Crystal record: ZnAl2HfN4 (Pm)

ZnAl2HfN4 was derived from ZnGa2SnN4 (Pm; itself made from GaAlN2 by substitution) by replacing Ga by Sc, then replacing Sc by Al, then replacing Sn by Hf.

How was it computed?
We optimised the atoms and lattice with plane-wave r2SCAN in VASP, keeping the symmetry. We then ran the hybrid HSE06@PBE (GPAW) on the result. For comparison we relaxed it with PBEsol (VASP) and the machine-learned potential MACE-MPA-0+D3(BJ).

Computing times, on virtual CPUs of a shared Intel Xeon server
Method | k-points | One run
r2SCAN (VASP) | 5×9×5 | not given
r2SCAN (GPAW) | 5×9×5 | 3 min on 8 CPUs
PBEsol (VASP) | 5×9×5 | not given
LAK (VASP) | 5×9×5 | not given
HSE06@PBE (GPAW) | 3×5×3 | 2.2 min on 2 CPUs
MACE-MPA-0+D3(BJ) | n/a | under 1 s on 1 CPU
One run is the wall time to compute the 8-atom cell from scratch, at fixed geometry with those k-points, plus any analysis of its bands, orbitals and charges, which differs between methods.

Where are the atoms?
The crystal is monoclinic, Pm (No. 6), with a = 5.287 Å, b = 3.268 Å, c = 5.499 Å, β = 90.5°. Its sites are N 1a (0.139, 0, 0.336), 1a (0.604, 0, 0.001), 1b (0.144, 1/2, 0.834), 1b (0.601, 1/2, 0.500); Zn 1b (0.988, 1/2, 0.490); Al 1a (0.494, 0, 0.346), 1b (0.500, 1/2, 0.827); Hf 1a (0.003, 0, 0.000). Hf has 4 N at 1.97 to 2.11 Å; Al has 4 N at 1.88 to 1.99 Å; Zn has 4 N at 2.01 to 2.05 Å.

What does the calculation predict?
Property | r2SCAN | HSE06@PBE | PBEsol | MACE-MPA-0+D3(BJ)
Band gap (eV) | 2.94 | 3.77 | 2.42 | n/a
Formation energy (eV/atom) | −1.350 | n/a | −1.203 | −1.231
Volume per atom (Å³) | 11.88 | n/a | 11.84 | 11.89
Bulk modulus (GPa) | n/a | n/a | n/a | 173
Harmonic-mean electron mass (m_e) | 0.333 | n/a | 0.320 | n/a
Highest TO phonon at Γ (cm⁻¹) | n/a | n/a | 760 | 748

In r2SCAN the gap is nearly direct.

What is known of its stability?
At 0 K, PBEsol finds no imaginary vibration at the zone centre.